Monoclinic HfZrN2 from first principles

The starting structure is that of HfN (Fm-3m), with 1/2 of the Hf replaced by Zr in one ordered arrangement.

Method
The geometry is from PBE (420 eV cutoff) under symmetry constraints. Values from the machine-learned potential PET-OMAD-S follow a separate relaxation.

Computing times, on virtual CPUs of a shared Intel Xeon (Granite Rapids) server
Method | k-points | One run
PBE | 11×11×6 | 49 s on 4 CPUs
r2SCAN | 11×11×6 | 1.7 min on 2 CPUs
PET-OMAD-S | n/a | under 1 s on 1 CPU
One run is the wall time to compute the 8-atom cell from scratch, at fixed geometry with those k-points, plus any analysis of its bands, orbitals and charges, which differs between methods.

The density of states is a broadened average over interpolated bands, and can be 20% or more from the value at the Fermi level itself.

Structure
The crystal is monoclinic (C2/m). Its primitive cell in fractional coordinates:
a, b, c = 5.594, 5.594, 5.607 Å; α, β, γ = 99.66°, 99.66°, 33.58°
N 0.2513 0.2513 0.7396
N 0.7487 0.7487 0.2604
N 0.5 0.5 0.5
N 0 0 0
Zr 0.6269 0.6269 0.8774
Zr 0.3731 0.3731 0.1226
Hf 0.1239 0.1239 0.3728
Hf 0.8761 0.8761 0.6272

Stability
At 0 K, PBE finds no imaginary vibration at the zone centre.

Properties
Property | PBE | PET-OMAD-S
Formation energy (eV/atom) | −1.701 | −1.963
Volume per atom (Å³) | 11.95 | 11.57
Bulk modulus (GPa) | 256 | 253
Density of states at E_F (states/eV per atom) | 0.31 | n/a
Shear modulus (GPa) | 150 | 142
Debye temperature from elasticity (K) | 550 | 534
Highest phonon at Γ (cm⁻¹) | 504 | 549

It has no band gap in PBE, and the states at the Fermi level are mainly Zr d and Hf d.